Relaxed structures: Sc2In

Biaxial strain was applied to Sc2In in the (10-10) plane. Positive strain is tensile. The atoms and the rest of the lattice relaxed, so that the only stress is the imposed one.

Sc2In (P63/mmc), relaxed in WC (SIESTA):
{"group": "P6_3/mmc", "cell": {"a": 5.005, "c": 6.211}, "sites": [["In", "2c", "1/3", "2/3", 0.25], ["Sc", "2a", 0, 0, 0], ["Sc", "2d", "1/3", "2/3", 0.75]]}

Sc2In (P63/mmc), -1.2% biaxial strain in the (10-10) plane, relaxed in r2SCAN (VASP):
{"group": "Cmcm", "cell": {"a": 4.985, "b": 8.816, "c": 6.213}, "sites": [["In", "4c", 0, 0.3357, 0.75], ["Sc", "4a", 0, 0, 0], ["Sc", "4c", 0, 0.3329, 0.25]]}

Sc2In (P63/mmc), -1.2% biaxial strain in the (10-10) plane, relaxed in PBEsol (VASP):
{"group": "Cmcm", "cell": {"a": 4.932, "b": 8.722, "c": 6.127}, "sites": [["In", "4c", 0, 0.3356, 0.75], ["Sc", "4a", 0, 0, 0], ["Sc", "4c", 0, 0.333, 0.25]]}

Sc2In (P63/mmc), -1.2% biaxial strain in the (10-10) plane, relaxed in WC (SIESTA):
{"group": "Cmcm", "cell": {"a": 4.945, "b": 8.745, "c": 6.137}, "sites": [["In", "4c", 0, 0.3356, 0.75], ["Sc", "4a", 0, 0, 0], ["Sc", "4c", 0, 0.3329, 0.25]]}

Sc2In (P63/mmc), -2.4% biaxial strain in the (10-10) plane, relaxed in r2SCAN (VASP):
{"group": "Cmcm", "cell": {"a": 4.924, "b": 8.899, "c": 6.138}, "sites": [["In", "4c", 0, 0.3384, 0.75], ["Sc", "4a", 0, 0, 0], ["Sc", "4c", 0, 0.332, 0.25]]}

Sc2In (P63/mmc), -2.4% biaxial strain in the (10-10) plane, relaxed in PBEsol (VASP):
{"group": "Cmcm", "cell": {"a": 4.872, "b": 8.804, "c": 6.052}, "sites": [["In", "4c", 0, 0.3381, 0.75], ["Sc", "4a", 0, 0, 0], ["Sc", "4c", 0, 0.3323, 0.25]]}

Sc2In (P63/mmc), -2.4% biaxial strain in the (10-10) plane, relaxed in WC (SIESTA):
{"group": "Cmcm", "cell": {"a": 4.885, "b": 8.827, "c": 6.062}, "sites": [["In", "4c", 0, 0.3379, 0.75], ["Sc", "4a", 0, 0, 0], ["Sc", "4c", 0, 0.3323, 0.25]]}

Sc2In (P63/mmc), -3.6% biaxial strain in the (10-10) plane, relaxed in r2SCAN (VASP):
{"group": "Cmcm", "cell": {"a": 4.864, "b": 8.993, "c": 6.062}, "sites": [["In", "4c", 0, 0.3413, 0.75], ["Sc", "4a", 0, 0, 0], ["Sc", "4c", 0, 0.3307, 0.25]]}

Sc2In (P63/mmc), -3.6% biaxial strain in the (10-10) plane, relaxed in PBEsol (VASP):
{"group": "Cmcm", "cell": {"a": 4.812, "b": 8.897, "c": 5.978}, "sites": [["In", "4c", 0, 0.3409, 0.75], ["Sc", "4a", 0, 0, 0], ["Sc", "4c", 0, 0.3311, 0.25]]}

Sc2In (P63/mmc), -3.6% biaxial strain in the (10-10) plane, relaxed in WC (SIESTA):
{"group": "Cmcm", "cell": {"a": 4.825, "b": 8.919, "c": 5.988}, "sites": [["In", "4c", 0, 0.3405, 0.75], ["Sc", "4a", 0, 0, 0], ["Sc", "4c", 0, 0.3313, 0.25]]}

Sc2In (P63/mmc), -3.6% biaxial strain in the (10-10) plane, other dimensions held, relaxed in r2SCAN (VASP):
{"group": "Cmcm", "cell": {"a": 4.864, "b": 8.738, "c": 6.062}, "sites": [["In", "4c", 0, 0.3372, 0.75], ["Sc", "4a", 0, 0, 0], ["Sc", "4c", 0, 0.3327, 0.25]]}

Sc2In (P63/mmc), -3.6% biaxial strain in the (10-10) plane, other dimensions held, relaxed in PBEsol (VASP):
{"group": "Cmcm", "cell": {"a": 4.812, "b": 8.646, "c": 5.978}, "sites": [["In", "4c", 0, 0.337, 0.75], ["Sc", "4a", 0, 0, 0], ["Sc", "4c", 0, 0.3329, 0.25]]}

Sc2In (P63/mmc), -3.6% biaxial strain in the (10-10) plane, other dimensions held, relaxed in WC (SIESTA):
{"group": "Cmcm", "cell": {"a": 4.825, "b": 8.669, "c": 5.988}, "sites": [["In", "4c", 0, 0.3367, 0.75], ["Sc", "4a", 0, 0, 0], ["Sc", "4c", 0, 0.333, 0.25]]}
